Computed properties of PdNbSe (P213)

This crystal was derived from PdSbSe (P213) by replacing Sb by Nb.

How was it computed?
VASP relaxed the cell in r2SCAN, with PBE PAW potentials (Se, Nb_sv, Pd), a 450 eV cutoff, Gaussian smearing of 0.1 eV. A copy was also relaxed with PBEsol (VASP) and the machine-learned potential MACE-MPA-0.

Computing times, on virtual CPUs of a shared Intel Xeon server
Method | k-points | One run
r2SCAN (VASP) | 5×5×5 | not given
r2SCAN (GPAW) | 5×5×5 | 7.2 min on 8 CPUs
PBEsol (VASP) | 5×5×5 | not given
rSCAN (VASP) | 5×5×5 | not given
MACE-MPA-0 | n/a | under 1 s on 1 CPU
One run is the wall time to compute the 12-atom cell from scratch, at fixed geometry with those k-points, plus any analysis of its bands, orbitals and charges, which differs between methods.

An atom moved by 0.8 Å as the cell relaxed, so its bonds may not be those that it was built with. The density of states is a broadened average over interpolated bands, and can be 20% or more from the value at the Fermi level itself.

Where are the atoms?
The crystal is cubic (P213). Its primitive cell in extended XYZ format, in Å:
12
Lattice="6.1362 0 0 0 6.1362 0 0 0 6.1362" pbc="T T T"
Se 1.785 1.785 1.785
Se 1.283 4.351 4.853
Se 4.853 1.283 4.351
Se 4.351 4.853 1.283
Pd 4.516 1.448 1.62
Pd 1.448 1.62 4.516
Pd 1.62 4.516 1.448
Pd 4.688 4.688 4.688
Nb 5.842 3.362 2.774
Nb 2.774 5.842 3.362
Nb 0.294 0.294 0.294
Nb 3.362 2.774 5.842

What does the calculation predict?
Property | Method and value
Formation energy (eV/atom) | r2SCAN gives −0.213, PBEsol gives −0.160, MACE-MPA-0 gives −0.170
Volume per atom (Å³) | r2SCAN gives 19.25, PBEsol gives 18.68, MACE-MPA-0 gives 18.84
Density of states within 0.4 eV of E_F (states/eV per atom) | r2SCAN gives 0.98, PBEsol gives 0.99

It has no band gap in r2SCAN, and the states at the Fermi level are mainly Nb d.

What is known of its stability?
At 0 K, MACE-MPA-0 finds almost no stiffness against one strain.